Relaxed structures: HgZnTe2

One point defect at a time was put into HgZnTe2: Hg-on-Te antisite (next to 3 Hg and 1 Zn); Hg vacancy; Te-on-Hg antisite. The perfect cell has 36 atoms. Its lattice was held, and the atoms relaxed.

A neutral Hg-on-Te antisite (next to 3 Hg and 1 Zn) in HgZnTe2 (P3m1), 36-atom cell, relaxed in PBEsol (VASP):
36
Lattice="-6.6515 3.8402 -7.3257 -6.6515 -3.8402 7.3257 0 7.6804 7.3257" pbc="T T T"
Te -4.554 2.527 -4.73
Te -10.975 1.188 -1.046
Te -2.228 1.266 -0.857
Te -6.619 1.264 -0.814
Te -8.894 5.089 -0.742
Te -4.514 5.146 -0.739
Te -6.657 8.959 -0.69
Zn -8.862 2.491 -0.066
Zn -4.423 2.58 0.019
Zn -6.779 6.427 0.13
Hg -12.773 2.391 2.059
Te -6.664 -1.314 2.601
Te -4.347 2.504 2.65
Te -8.892 2.63 2.582
Te -2.262 6.358 2.637
Te -2.261 -0.83 2.705
Te -6.726 6.444 2.749
Hg -6.657 1.28 3.626
Hg -9.033 5.231 3.717
Hg -6.931 9.063 3.704
Hg -4.505 5.067 3.755
Hg -10.773 1.079 3.869
Hg -1.756 2.235 3.928
Te -6.676 1.262 6.453
Te -8.863 5.076 6.52
Te -4.406 5.078 6.58
Zn -6.556 -1.364 6.847
Zn -8.897 2.519 7.332
Zn -11.048 6.401 7.281
Zn -6.644 6.376 7.293
Zn -4.456 2.497 7.378
Zn -2.201 6.402 7.444
Te -4.754 2.369 10.001
Hg -4.289 5.06 10.753
Hg -8.925 5.117 10.979
Hg -6.984 0.82 11.177

A neutral Hg vacancy in HgZnTe2 (P3m1), 36-atom cell, relaxed in PBEsol (VASP):
{"group": "R3m", "cell": {"a": 13.303, "c": 21.977}, "sites": [["Hg", "3a", 0, 0, 0.0523], ["Hg", "3a", 0, 0, 0.3876], ["Hg", "18c", 0.0132, 0.341, 0.3882], ["Te", "3a", 0, 0, 0.2594], ["Te", "3a", 0, 0, 0.6028], ["Te", "3a", 0, 0, 0.9263], ["Te", "9b", 0.1897, 0.0948, 0.7669], ["Te", "9b", 0.221, 0.4421, 0.1019], ["Te", "9b", 0.2217, 0.4433, 0.7701], ["Te", "18c", 0.0002, 0.3315, 0.5926], ["Zn", "9b", 0.2109, 0.1055, 0.5565], ["Zn", "9b", 0.2215, 0.443, 0.891], ["Zn", "9b", 0.2217, 0.4434, 0.5528]]}

A neutral Te-on-Hg antisite in HgZnTe2 (P3m1), 36-atom cell, relaxed in PBEsol (VASP):
36
Lattice="-6.6515 3.8402 -7.3257 -6.6515 -3.8402 7.3257 0 7.6804 7.3257" pbc="T T T"
Te -11.091 1.125 -0.865
Te -6.656 1.211 -0.857
Te -2.223 1.211 -0.857
Te -6.681 8.862 -0.853
Te -8.873 5.039 -0.805
Te -4.44 5.018 -0.515
Zn -8.917 2.446 -0.117
Zn -4.44 2.393 0.021
Zn -6.69 6.347 0.039
Te -11.091 -0.907 2.512
Te -8.685 2.673 2.522
Te -0.194 2.673 2.522
Te -11.091 6.34 2.584
Te -6.584 6.521 2.649
Te -2.295 6.521 2.649
Te -8.839 10.149 2.588
Te -4.44 2.508 2.654
Hg -6.629 1.137 3.735
Hg -2.25 1.137 3.735
Hg -4.44 5.084 3.705
Hg -8.788 5.261 3.704
Hg -6.422 9.129 3.668
Te -11.091 2.216 4.046
Te -6.657 1.198 6.521
Te -8.849 5.021 6.473
Te -4.44 5.059 6.503
Zn -6.613 -1.394 7.208
Zn -4.44 2.499 7.277
Zn -11.091 6.165 7.334
Zn -6.662 6.339 7.279
Zn -2.217 6.339 7.279
Zn -8.841 2.507 7.365
Te -6.692 6.309 9.914
Hg -6.743 1.421 11.03
Hg -4.44 5.083 10.995
Hg -9.108 5.289 10.994
